Y3Cu4SiGe3 (Imm2)

This crystal was built from Y3Cu4Si4 (Immm) by replacing 75% of the Si by Ge in an ordered pattern.

How was it computed?
We optimised the atoms and lattice with plane-wave r2SCAN in VASP, keeping the symmetry. For comparison we relaxed it with PBEsol (VASP) and the machine-learned potential SevenNet-0.

Computing times, on virtual CPUs of a shared AMD EPYC server
Method | k-points | One run
r2SCAN (VASP) | 8×8×8 | not given
r2SCAN (GPAW) | 8×8×8 | 22 min on 8 CPUs
PBEsol (VASP) | 8×8×8 | not given
SevenNet-0 | n/a | under 1 s on 1 CPU
One run is the wall time to compute the 11-atom cell from scratch, at fixed geometry with those k-points, plus any analysis of its bands, orbitals and charges, which differs between methods.

The density of states is a broadened average over interpolated bands, and can be 20% or more from the value at the Fermi level itself. The k-mesh alone can make changes of about 3% in the density of states, so its trend here is hardly resolved.

Where are the atoms?
The crystal is orthorhombic (Imm2). Its primitive cell in JSON:
{"lattice_angstrom": [[-4.1814, 0.0, 0.0], [0.0, 6.5986, 0.0], [2.0907, -3.2993, -6.9109]], "species": ["Ge", "Ge", "Ge", "Si", "Cu", "Cu", "Cu", "Cu", "Y", "Y", "Y"], "fractional": [[0.5, 0.6872, 0.0], [0.7835, 0.7839, 0.567], [0.2165, 0.2169, 0.433], [0.5, 0.3142, 0.0], [0.6685, 0.9795, 0.3371], [0.3375, 0.0252, 0.675], [0.6625, 0.3501, 0.325], [0.3315, 0.6425, 0.6629], [0.0, 0.0019, 0.0], [0.131, 0.6302, 0.2619], [0.869, 0.3683, 0.7381]]}

What does the calculation predict?
Property | Method and value
Formation energy (eV/atom) | r2SCAN gives −0.697, PBEsol gives −0.695, SevenNet-0 gives −0.657
Volume per atom (Å³) | r2SCAN gives 17.33, PBEsol gives 16.89, SevenNet-0 gives 17.62
Bulk modulus (GPa) | SevenNet-0 gives 103
Density of states within 0.4 eV of E_F (states/eV per atom) | r2SCAN gives 0.22, PBEsol gives 0.24

It has no band gap in r2SCAN, and the states at the Fermi level are mainly Y d and Cu d.

What is known of its stability?
At 0 K, SevenNet-0 finds no imaginary vibration in a supercell of 44 atoms.